Crystal record: Co2NiPt3 (P-3m1)

This crystal was modelled from Co2NiAl3 (P-3m1; itself made from CoAl by substitution) by replacing Al by Pt.

VASP relaxed the cell in PBE, with PBE PAW potentials (Co, Ni, Pt), a 450 eV cutoff, Gaussian smearing of 0.1 eV. That geometry also served for TPSS (VASP). A copy was also relaxed with the machine-learned potential PET-OMat-S.

Computing times, on virtual CPUs of a shared server
Method | k-points | One run
PBE (VASP) | 10×10×7 | 2.1 min on 6 CPUs
TPSS (VASP) | 10×10×7 | 11 min on 6 CPUs
PET-OMat-S | n/a | under 1 s on 1 CPU
One run is the wall time to compute the 6-atom cell from scratch, at fixed geometry with those k-points, plus any analysis of its bands, orbitals and charges, which differs between methods.

A machine-learned potential finds that this structure, once disturbed, distorts and gains at least 138 meV per atom. The density of states is a broadened average over interpolated bands, and can be 20% or more from the value at the Fermi level itself. Bulk Co2NiPt3 was computed with parallel spins. At its relaxed geometry under PBE, one antiparallel start ends about 85 meV per magnetic atom higher, and no other order was tried.

Formation energy (eV/atom): PBE gives 0.048, PET-OMat-S gives 0.039
Spin moment per atom (μB): PBE gives 0.94, TPSS gives 0.97
Volume per atom (Å³): PBE gives 13.58, PET-OMat-S gives 13.50
Density of states at E_F (states/eV per atom): PBE gives 1.53, TPSS gives 1.26

It has no band gap in PBE, and the states at the Fermi level are mainly Co d and Pt d. The force field EAM disagrees on the volume per atom, giving 12.39 Å³.

At 0 K, PET-OMat-S finds it unstable against strain. In PBE it is unstable against its elements.

data_Co2NiPt3
_symmetry_space_group_name_H-M 'P-3m1'
_symmetry_Int_Tables_number 164
_cell_length_a 4.253
_cell_length_b 4.253
_cell_length_c 5.204
_cell_angle_alpha 90
_cell_angle_beta 90
_cell_angle_gamma 120
loop_
_atom_site_label
_atom_site_fract_x
_atom_site_fract_y
_atom_site_fract_z
Pt1 0.6667 0.3333 0.3489
Pt2 0 0 0
Co1 0.3333 0.6667 0.1509
Ni1 0 0 0.5